Relaxed structures: Rb2Au2SeTe

In Rb2Au2SeTe, a fraction x of the Te atoms was replaced by S. Every composition used one cell of 12 atoms with 2 of these sites, and the atoms and the lattice relaxed.

Rb2Au2SeTe (Amm2), relaxed in LDA (GPAW):
{"group": "Amm2", "cell": {"a": 6.797, "b": 6.809, "c": 8.323}, "sites": [["Au", "4c", 0.2662, 0, 0.3548], ["Rb", "2a", 0, 0, 0.0041], ["Rb", "2b", 0.5, 0, 0.7243], ["Se", "2b", 0.5, 0, 0.1347], ["Te", "2a", 0, 0, 0.5717]]}

Rb2Au2SeTe (Amm2), relaxed in vdW-DF3-opt1 (Quantum ESPRESSO):
{"group": "Amm2", "cell": {"a": 6.981, "b": 6.898, "c": 8.437}, "sites": [["Au", "4c", 0.2652, 0, 0.3533], ["Rb", "2a", 0, 0, 0.0038], ["Rb", "2b", 0.5, 0, 0.7243], ["Se", "2b", 0.5, 0, 0.138], ["Te", "2a", 0, 0, 0.5717]]}

Rb2Au2SeTe (Amm2), relaxed in r2SCAN+D3(BJ)-ATM+SOC (our DFT code):
{"group": "Amm2", "cell": {"a": 7.015, "b": 6.988, "c": 8.466}, "sites": [["Au", "4c", 0.2641, 0, 0.3536], ["Rb", "2a", 0, 0, 0.0026], ["Rb", "2b", 0.5, 0, 0.7254], ["Se", "2b", 0.5, 0, 0.143], ["Te", "2a", 0, 0, 0.5661]]}

Rb2Au2SeTe (Amm2), relaxed in r2SCANh+SOC (our DFT code):
{"group": "Amm2", "cell": {"a": 7.162, "b": 7.081, "c": 8.489}, "sites": [["Au", "4c", 0.2629, 0, 0.3532], ["Rb", "2a", 0, 0, 0.0044], ["Rb", "2b", 0.5, 0, 0.7236], ["Se", "2b", 0.5, 0, 0.1489], ["Te", "2a", 0, 0, 0.5611]]}

Rb4Au4Se2TeS (Imm2), relaxed in PBEsol (our DFT code):
{"group": "Imm2", "cell": {"a": 6.811, "b": 13.826, "c": 8.311}, "sites": [["Au", "4d", 0, 0.1155, 0.3599], ["Au", "4d", 0, 0.3628, 0.355], ["Rb", "2a", 0, 0, 0.9742], ["Rb", "2b", 0, 0.5, 0.0117], ["Rb", "4d", 0, 0.2435, 0.723], ["S", "2a", 0, 0, 0.5602], ["Se", "4d", 0, 0.2374, 0.1509], ["Te", "2b", 0, 0.5, 0.5651]]}

Rb4Au4Se2TeS (Imm2), relaxed in LDA (GPAW):
{"group": "Imm2", "cell": {"a": 6.634, "b": 13.254, "c": 8.218}, "sites": [["Au", "4d", 0, 0.1169, 0.3569], ["Au", "4d", 0, 0.3626, 0.3594], ["Rb", "2a", 0, 0, 0.9708], ["Rb", "2b", 0, 0.5, 0.0137], ["Rb", "4d", 0, 0.2407, 0.7241], ["S", "2a", 0, 0, 0.5655], ["Se", "4d", 0, 0.2403, 0.1401], ["Te", "2b", 0, 0.5, 0.578]]}

Rb4Au4Se2TeS (Imm2), relaxed in vdW-DF3-opt1 (Quantum ESPRESSO):
{"group": "Imm2", "cell": {"a": 6.72, "b": 13.62, "c": 8.313}, "sites": [["Au", "4d", 0, 0.1168, 0.6425], ["Au", "4d", 0, 0.3628, 0.6425], ["Rb", "2a", 0, 0, 0.0298], ["Rb", "2b", 0, 0.5, 0.9869], ["Rb", "4d", 0, 0.2415, 0.2756], ["S", "2a", 0, 0, 0.4372], ["Se", "4d", 0, 0.2397, 0.8566], ["Te", "2b", 0, 0.5, 0.4229]]}

Rb4Au4Se2TeS (Imm2), relaxed in r2SCAN+D3(BJ)-ATM+SOC (our DFT code):
{"group": "Imm2", "cell": {"a": 6.81, "b": 13.711, "c": 8.339}, "sites": [["Au", "4d", 0, 0.1168, 0.6414], ["Au", "4d", 0, 0.3636, 0.6433], ["Rb", "2a", 0, 0, 0.0293], ["Rb", "2b", 0, 0.5, 0.9896], ["Rb", "4d", 0, 0.2423, 0.2745], ["S", "2a", 0, 0, 0.4409], ["Se", "4d", 0, 0.2395, 0.8516], ["Te", "2b", 0, 0.5, 0.4298]]}

Rb4Au4Se2TeS (Imm2), relaxed in r2SCANh+SOC (our DFT code):
{"group": "Imm2", "cell": {"a": 6.9, "b": 14.017, "c": 8.349}, "sites": [["Au", "4d", 0, 0.1162, 0.6394], ["Au", "4d", 0, 0.3636, 0.6457], ["Rb", "2a", 0, 0, 0.0262], ["Rb", "2b", 0, 0.5, 0.9901], ["Rb", "4d", 0, 0.2434, 0.2759], ["S", "2a", 0, 0, 0.4432], ["Se", "4d", 0, 0.2381, 0.8458], ["Te", "2b", 0, 0.5, 0.4382]]}

Rb2Au2SeS (Amm2), relaxed in HSE06 (our DFT code):
{"group": "Amm2", "cell": {"a": 7.049, "b": 6.816, "c": 8.277}, "sites": [["Au", "4c", 0.2433, 0, 0.3609], ["Rb", "2a", 0, 0, 0.9837], ["Rb", "2b", 0.5, 0, 0.7257], ["S", "2a", 0, 0, 0.5489], ["Se", "2b", 0.5, 0, 0.1644]]}

Rb2Au2SeS (Amm2), relaxed in PBEsol (our DFT code):
{"group": "Amm2", "cell": {"a": 6.697, "b": 6.674, "c": 8.236}, "sites": [["Au", "4c", 0.2429, 0, 0.3609], ["Rb", "2a", 0, 0, 0.9858], ["Rb", "2b", 0.5, 0, 0.724], ["S", "2a", 0, 0, 0.5589], ["Se", "2b", 0.5, 0, 0.1539]]}

Rb2Au2SeS (Amm2), relaxed in r2SCAN (our DFT code):
{"group": "Amm2", "cell": {"a": 6.804, "b": 6.746, "c": 8.264}, "sites": [["Au", "4c", 0.2431, 0, 0.361], ["Rb", "2a", 0, 0, 0.9841], ["Rb", "2b", 0.5, 0, 0.7251], ["S", "2a", 0, 0, 0.5576], ["Se", "2b", 0.5, 0, 0.1555]]}

Rb2Au2SeS (Amm2), relaxed in r2SCAN+D3(BJ)-ATM+SOC (our DFT code):
{"group": "Amm2", "cell": {"a": 6.663, "b": 6.677, "c": 8.238}, "sites": [["Au", "4c", 0.2429, 0, 0.361], ["Rb", "2a", 0, 0, 0.9827], ["Rb", "2b", 0.5, 0, 0.7266], ["S", "2a", 0, 0, 0.5612], ["Se", "2b", 0.5, 0, 0.152]]}

Rb2Au2SeS (Amm2), relaxed in r2SCANh+SOC (our DFT code):
{"group": "Amm2", "cell": {"a": 6.798, "b": 6.751, "c": 8.257}, "sites": [["Au", "4c", 0.243, 0, 0.3609], ["Rb", "2a", 0, 0, 0.9839], ["Rb", "2b", 0.5, 0, 0.7254], ["S", "2a", 0, 0, 0.556], ["Se", "2b", 0.5, 0, 0.1572]]}

Rb2Au2SeS (Amm2), relaxed in LDA (SIESTA):
{"group": "Amm2", "cell": {"a": 6.436, "b": 6.444, "c": 8.137}, "sites": [["Au", "4c", 0.2443, 0, 0.3624], ["Rb", "2a", 0, 0, 0.9839], ["Rb", "2b", 0.5, 0, 0.7258], ["S", "2a", 0, 0, 0.5711], ["Se", "2b", 0.5, 0, 0.1388]]}
